Trigonal Nb2Mn3Co from first principles

This crystal was derived from Nb2Fe3Co (R-3m) by replacing Fe by Mn.

How was it computed?
Structure relaxed by r2SCAN in the program VASP. Relaxed separately: PBEsol (Quantum ESPRESSO) and the machine-learned potential MACE-MPA-0.

Computing times, on virtual CPUs of a shared AMD EPYC server
Method | k-points | One run
r2SCAN (VASP) | 10×10×10 | not given
PBEsol (Quantum ESPRESSO) | 10×10×10 | 5.5 min on 8 CPUs
MACE-MPA-0 | n/a | under 1 s on 1 CPU
One run is the wall time to compute the 6-atom cell from scratch, at fixed geometry with those k-points, plus any analysis of its bands, orbitals and charges, which differs between methods.

The properties listed below are for a state with no moment on Co or Mn. The formation energy's elemental references include antiferromagnetic fcc Mn. The density of states is a broadened average over interpolated bands, and can be 20% or more from the value at the Fermi level itself.

What does the calculation predict?
Formation energy (eV/atom): r2SCAN gives 0.074, PBEsol gives −0.218, MACE-MPA-0 gives −0.204
Volume per atom (Å³): r2SCAN gives 12.76, PBEsol gives 12.58, MACE-MPA-0 gives 12.95
Bulk modulus (GPa): MACE-MPA-0 gives 166
Density of states at E_F (states/eV per atom): r2SCAN gives 0.99, PBEsol gives 1.11

It has no band gap in r2SCAN, and the states at the Fermi level are mainly Mn d and Co d.

What is known of its stability?
At 0 K, MACE-MPA-0 finds no imaginary vibration in a supercell of 48 atoms. In r2SCAN it is unstable against its elements.

Where are the atoms?
The crystal is trigonal (R-3m). Its primitive cell in JSON:
{"lattice_angstrom": [[2.3361, 1.3487, 4.051], [-2.3361, 1.3487, 4.051], [0.0, -2.6975, 4.051]], "species": ["Mn", "Mn", "Mn", "Co", "Nb", "Nb"], "fractional": [[0.0, 0.0, 0.5], [0.5, 0.0, 0.0], [0.0, 0.5, 0.0], [0.0, 0.0, 0.0], [0.3786, 0.3786, 0.3786], [0.6214, 0.6214, 0.6214]]}